Relaxed structures: Mo2V2S5Te3

In Mo2V2S5Te3, one Te atom in 9 (site 1 of 3) was replaced by Sb, I or Bi. All runs used one cell of 36 atoms, in which the atoms and the lattice relaxed.

Sb substituting for Te (site 1 of 3) in Mo2V2S5Te3 (P3m1), 1 in 9, spin-polarized, relaxed in r2SCAN+rVV10:
{"group": "P31m", "cell": {"a": 5.713, "c": 26.003}, "sites": [["Mo", "1a", 0, 0, 0.1194], ["Mo", "2b", "1/3", "2/3", 0.1193], ["Mo", "3c", 0, 0.666, 0.3805], ["S", "1a", 0, 0, 0.8074], ["S", "2b", "1/3", "2/3", 0.8074], ["S", "3c", 0, 0.6666, 0.1778], ["S", "3c", 0, 0.6666, 0.6902], ["S", "3c", 0, 0.6667, 0.5788], ["S", "3c", 0, 0.6668, 0.061], ["Sb", "1a", 0, 0, 0.3026], ["Te", "1a", 0, 0, 0.4535], ["Te", "1a", 0, 0, 0.932], ["Te", "2b", "1/3", "2/3", 0.3066], ["Te", "2b", "1/3", "2/3", 0.454], ["Te", "2b", "1/3", "2/3", 0.932], ["V", "1a", 0, 0, 0.6347], ["V", "2b", "1/3", "2/3", 0.6347], ["V", "3c", 0, "2/3", 0.8591]]}

Sb substituting for Te (site 1 of 3) in Mo2V2S5Te3 (P3m1), 1 in 9, spin-polarized, relaxed in rVV10:
{"group": "P31m", "cell": {"a": 5.783, "c": 25.95}, "sites": [["Mo", "1a", 0, 0, 0.8809], ["Mo", "2b", "1/3", "2/3", 0.881], ["Mo", "3c", 0, 0.6666, 0.6185], ["S", "1a", 0, 0, 0.1941], ["S", "2b", "1/3", "2/3", 0.1941], ["S", "3c", 0, 0.6666, 0.8216], ["S", "3c", 0, 0.6667, 0.3089], ["S", "3c", 0, 0.6667, 0.4214], ["S", "3c", 0, 0.6667, 0.9402], ["Sb", "1a", 0, 0, 0.6985], ["Te", "1a", 0, 0, 0.0679], ["Te", "1a", 0, 0, 0.5437], ["Te", "2b", "1/3", "2/3", 0.0679], ["Te", "2b", "1/3", "2/3", 0.5434], ["Te", "2b", "1/3", "2/3", 0.694], ["V", "1a", 0, 0, 0.365], ["V", "2b", "1/3", "2/3", 0.365], ["V", "3c", 0, 0.6667, 0.1425]]}

I substituting for Te (site 1 of 3) in Mo2V2S5Te3 (P3m1), 1 in 9, spin-polarized, relaxed in r2SCAN+rVV10:
{"group": "P31m", "cell": {"a": 5.762, "c": 25.665}, "sites": [["I", "1a", 0, 0, 0.3075], ["Mo", "1a", 0, 0, 0.1214], ["Mo", "2b", "1/3", "2/3", 0.1216], ["Mo", "3c", 0, 0.6506, 0.3801], ["S", "1a", 0, 0, 0.807], ["S", "2b", "1/3", "2/3", 0.807], ["S", "3c", 0, 0.6664, 0.0628], ["S", "3c", 0, 0.6666, 0.6883], ["S", "3c", 0, 0.6668, 0.5761], ["S", "3c", 0, 0.667, 0.1801], ["Te", "1a", 0, 0, 0.4515], ["Te", "1a", 0, 0, 0.9326], ["Te", "2b", "1/3", "2/3", 0.3051], ["Te", "2b", "1/3", "2/3", 0.4552], ["Te", "2b", "1/3", "2/3", 0.9326], ["V", "1a", 0, 0, 0.6326], ["V", "2b", "1/3", "2/3", 0.6325], ["V", "3c", 0, 0.6667, 0.859]]}

I substituting for Te (site 1 of 3) in Mo2V2S5Te3 (P3m1), 1 in 9, spin-polarized, relaxed in rVV10:
{"group": "P31m", "cell": {"a": 5.828, "c": 25.616}, "sites": [["I", "1a", 0, 0, 0.6934], ["Mo", "1a", 0, 0, 0.8791], ["Mo", "2b", "1/3", "2/3", 0.879], ["Mo", "3c", 0, 0.3468, 0.6188], ["S", "1a", 0, 0, 0.1946], ["S", "2b", "1/3", "2/3", 0.1946], ["S", "3c", 0, 0.3331, 0.8195], ["S", "3c", 0, 0.3333, 0.4236], ["S", "3c", 0, 0.3334, 0.3106], ["S", "3c", 0, 0.3335, 0.9388], ["Te", "1a", 0, 0, 0.0676], ["Te", "1a", 0, 0, 0.5453], ["Te", "2b", "1/3", "2/3", 0.0676], ["Te", "2b", "1/3", "2/3", 0.5422], ["Te", "2b", "1/3", "2/3", 0.6951], ["V", "1a", 0, 0, 0.3667], ["V", "2b", "1/3", "2/3", 0.3668], ["V", "3c", 0, 0.3333, 0.1428]]}

Bi substituting for Te (site 1 of 3) in Mo2V2S5Te3 (P3m1), 1 in 9, spin-polarized, relaxed in r2SCAN+rVV10:
{"group": "P31m", "cell": {"a": 5.721, "c": 26.028}, "sites": [["Bi", "1a", 0, 0, 0.7022], ["Mo", "1a", 0, 0, 0.8812], ["Mo", "2b", "1/3", "2/3", 0.8813], ["Mo", "3c", 0, 0.3332, 0.6182], ["S", "1a", 0, 0, 0.1926], ["S", "2b", "1/3", "2/3", 0.1926], ["S", "3c", 0, 0.3332, 0.9394], ["S", "3c", 0, 0.3333, 0.4209], ["S", "3c", 0, 0.3334, 0.3096], ["S", "3c", 0, 0.3338, 0.8231], ["Te", "1a", 0, 0, 0.0682], ["Te", "1a", 0, 0, 0.5455], ["Te", "2b", "1/3", "2/3", 0.0682], ["Te", "2b", "1/3", "2/3", 0.5452], ["Te", "2b", "1/3", "2/3", 0.6919], ["V", "1a", 0, 0, 0.365], ["V", "2b", "1/3", "2/3", 0.3651], ["V", "3c", 0, 0.3333, 0.141]]}

Bi substituting for Te (site 1 of 3) in Mo2V2S5Te3 (P3m1), 1 in 9, spin-polarized, relaxed in rVV10:
{"group": "P31m", "cell": {"a": 5.79, "c": 25.982}, "sites": [["Bi", "1a", 0, 0, 0.7035], ["Mo", "1a", 0, 0, 0.8817], ["Mo", "2b", "1/3", "2/3", 0.8818], ["Mo", "3c", 0, 0.3322, 0.617], ["S", "1a", 0, 0, 0.1941], ["S", "2b", "1/3", "2/3", 0.1941], ["S", "3c", 0, 0.3332, 0.9409], ["S", "3c", 0, 0.3333, 0.4209], ["S", "3c", 0, 0.3333, 0.3087], ["S", "3c", 0, 0.3338, 0.8226], ["Te", "1a", 0, 0, 0.0682], ["Te", "1a", 0, 0, 0.5423], ["Te", "2b", "1/3", "2/3", 0.0682], ["Te", "2b", "1/3", "2/3", 0.5425], ["Te", "2b", "1/3", "2/3", 0.6923], ["V", "1a", 0, 0, 0.3646], ["V", "2b", "1/3", "2/3", 0.3646], ["V", "3c", 0, 0.3333, 0.1427]]}
